Relaxed structures: Ga2AsP

In Ga2AsP, every Ga atom was replaced by Al or In. Each began in the structure of Ga2AsP, and the atoms and the lattice relaxed within its symmetry.

Ga2AsP (P21/m), relaxed in PBE (VASP):
{"group": "P2_1/m", "cell": {"a": 8.024, "b": 3.978, "c": 11.282, "beta": 90.65}, "sites": [["As", "2e", 0.2474, 0.25, 0.4354], ["As", "2e", 0.4957, 0.25, 0.3096], ["Ga", "2e", 0.0013, 0.75, 0.6986], ["Ga", "2e", 0.2429, 0.25, 0.9421], ["Ga", "2e", 0.2462, 0.75, 0.5673], ["Ga", "2e", 0.4947, 0.75, 0.1777], ["P", "2e", 0.0097, 0.75, 0.1787], ["P", "2e", 0.2355, 0.75, 0.0651]]}

Al2AsP (P21/m), held on the lattice of Ga2AsP, relaxed in PBE (VASP):
{"group": "P2_1/m", "cell": {"a": 8.024, "b": 3.978, "c": 11.282, "beta": 90.65}, "sites": [["Al", "2e", 0.001, 0.25, 0.2995], ["Al", "2e", 0.2399, 0.25, 0.9433], ["Al", "2e", 0.2516, 0.75, 0.5653], ["Al", "2e", 0.4888, 0.75, 0.1787], ["As", "2e", 0.246, 0.25, 0.4352], ["As", "2e", 0.4942, 0.25, 0.3091], ["P", "2e", 0.0089, 0.75, 0.1789], ["P", "2e", 0.2338, 0.75, 0.0642]]}
